Relaxed structures: GaGeTe

One point defect at a time was put into GaGeTe: Te-on-Ge antisite; Cu interstitial. The perfect cell has 24 atoms. Its lattice was held, and the atoms relaxed.

GaGeTe (R-3m), relaxed in r2SCAN+D3(BJ) (VASP):
{"group": "R-3m", "cell": {"a": 4.051, "c": 35.053}, "sites": [["Ga", "6c", 0, 0, 0.2528], ["Ge", "6c", 0, 0, 0.322], ["Te", "6c", 0, 0, 0.1164]]}

A neutral Te-on-Ge antisite in GaGeTe (R-3m), 24-atom cell, relaxed in r2SCAN+D3(BJ) (VASP):
{"group": "R3m", "cell": {"a": 8.102, "c": 35.053}, "sites": [["Ga", "3a", 0, 0, 0.2529], ["Ga", "3a", 0, 0, 0.7526], ["Ga", "9b", 0.1667, 0.3334, 0.0826], ["Ga", "9b", 0.1725, 0.3449, 0.5833], ["Ge", "3a", 0, 0, 0.3221], ["Ge", "9b", 0.1692, 0.3383, 0.0133], ["Ge", "9b", 0.1899, 0.3798, 0.6521], ["Te", "3a", 0, 0, 0.1181], ["Te", "3a", 0, 0, 0.6753], ["Te", "3a", 0, 0, 0.8764], ["Te", "9b", 0.0017, 0.5009, 0.8835], ["Te", "9b", 0.0068, 0.5034, 0.1194]]}

A neutral Te-on-Ge antisite in GaGeTe (R-3m), 24-atom cell, relaxed in PBE+D3(BJ) (GPAW):
{"group": "R3m", "cell": {"a": 8.142, "c": 34.679}, "sites": [["Ga", "3a", 0, 0, 0.2446], ["Ga", "3a", 0, 0, 0.7494], ["Ga", "9b", 0.0093, 0.5046, 0.7521], ["Ga", "9b", 0.1668, 0.3335, 0.5822], ["Ge", "3a", 0, 0, 0.6787], ["Ge", "9b", 0.0053, 0.5027, 0.3197], ["Ge", "9b", 0.0395, 0.5198, 0.6815], ["Te", "3a", 0, 0, 0.1257], ["Te", "3a", 0, 0, 0.3237], ["Te", "3a", 0, 0, 0.8791], ["Te", "9b", 0.1677, 0.3355, 0.4532], ["Te", "9b", 0.1709, 0.3418, 0.2109]]}

A neutral Cu interstitial in GaGeTe (R-3m), 24-atom cell, relaxed in r2SCAN+D3(BJ) (VASP):
{"group": "R3m", "cell": {"a": 8.102, "c": 35.053}, "sites": [["Cu", "3a", 0, 0, 0.6886], ["Ga", "3a", 0, 0, 0.2518], ["Ga", "3a", 0, 0, 0.7597], ["Ga", "9b", 0.1719, 0.3439, 0.091], ["Ga", "9b", 0.1728, 0.3456, 0.5855], ["Ge", "3a", 0, 0, 0.1821], ["Ge", "3a", 0, 0, 0.8285], ["Ge", "9b", 0.0009, 0.5004, 0.1829], ["Ge", "9b", 0.167, 0.3341, 0.1605], ["Te", "3a", 0, 0, 0.3854], ["Te", "3a", 0, 0, 0.6175], ["Te", "9b", 0.1677, 0.3354, 0.9559], ["Te", "9b", 0.1703, 0.3406, 0.7211]]}

A neutral Cu interstitial in GaGeTe (R-3m), 24-atom cell, relaxed in PBE+D3(BJ) (GPAW):
{"group": "R3m", "cell": {"a": 8.142, "c": 34.679}, "sites": [["Cu", "3a", 0, 0, 0.8213], ["Ga", "3a", 0, 0, 0.2548], ["Ga", "3a", 0, 0, 0.7504], ["Ga", "9b", 0.0113, 0.5057, 0.7524], ["Ga", "9b", 0.0184, 0.5092, 0.2551], ["Ge", "3a", 0, 0, 0.3259], ["Ge", "3a", 0, 0, 0.6806], ["Ge", "9b", 0.0002, 0.5001, 0.3257], ["Ge", "9b", 0.0005, 0.5003, 0.6814], ["Te", "3a", 0, 0, 0.126], ["Te", "3a", 0, 0, 0.8926], ["Te", "9b", 0.0021, 0.5011, 0.8828], ["Te", "9b", 0.0099, 0.5049, 0.1233]]}
